Crystal record: BaRhPdBi2 (P21/m)

The starting structure is a calculated one, made by putting other elements into a structure from the Materials Project or the Crystallography Open Database and relaxing it with the learned potential PET-OMat.

PBEsol: plane-wave DFT (our DFT code), gave the structure
HSE06: hybrid DFT (our DFT code), at the PBEsol geometry
SevenNet-0: machine-learned potential, relaxed for itself
HSE03: hybrid DFT (our DFT code), at the PBEsol geometry

Computing times, on virtual CPUs of a shared AMD EPYC server
Method | k-points | One run
PBEsol (our DFT code) | 7×7×3 | 79 s on 1 CPU
rMS-RPBEl (VASP) | 7×7×3 | not given
r2SCAN (GPAW) | 7×7×3 | not given
HSE06 (our DFT code) | 7×7×3 | 75 s on 8 CPUs
HSE03 (our DFT code) | 7×7×3 | 56 s on 8 CPUs
SevenNet-0 | n/a | under 1 s on 1 CPU
One run is the wall time to compute the 10-atom cell from scratch, at fixed geometry with those k-points, plus any analysis of its bands, orbitals and charges, which differs between methods.

HSE06 tends to make a metal's bands too wide and its moments too large, so a GGA is often nearer to measurement. HSE03 tends to make a metal's bands too wide and its moments too large, so a GGA is often nearer to measurement. HSE03 is the screened hybrid HSE with about the range that was first printed for it, which is shorter than HSE06's. The density of states is a broadened average over interpolated bands, and can be 20% or more from the value at the Fermi level itself.

The crystal is monoclinic (P21/m). Its primitive cell in extended XYZ format, in Å:
10
Lattice="0 -4.832 0 4.8884 0 -0.0159 -0.2867 0.0001 10.553" pbc="T T T"
Rh 1.089 -1.208 6.548
Rh 3.513 -3.624 3.989
Pd 3.954 -1.208 0.007
Pd 0.648 -3.624 10.53
Ba 1.087 -1.208 2.589
Ba 3.514 -3.624 7.948
Bi 1.174 -1.208 9.245
Bi 3.427 -3.624 1.292
Bi 3.53 -1.208 5.269
Bi 1.072 -3.624 5.268

Property | Method and value
Formation energy (eV/atom) | PBEsol gives −0.561, SevenNet-0 gives −0.602
Volume per atom (Å³) | PBEsol gives 24.92, SevenNet-0 gives 26.42
Bulk modulus (GPa) | PBEsol gives 80, SevenNet-0 gives 71
Density of states at E_F (states/eV per atom) | PBEsol gives 0.62, HSE06 gives 0.49, HSE03 gives 0.52
Shear modulus (GPa) | PBEsol gives 25, SevenNet-0 gives 17
Debye temperature from elasticity (K) | PBEsol gives 180, SevenNet-0 gives 148
Highest phonon at Γ (cm⁻¹) | PBEsol gives 171, SevenNet-0 gives 157

It has no band gap in PBEsol. It has none in HSE06 or HSE03 either.

At 0 K, PBEsol finds no imaginary vibration at the zone centre.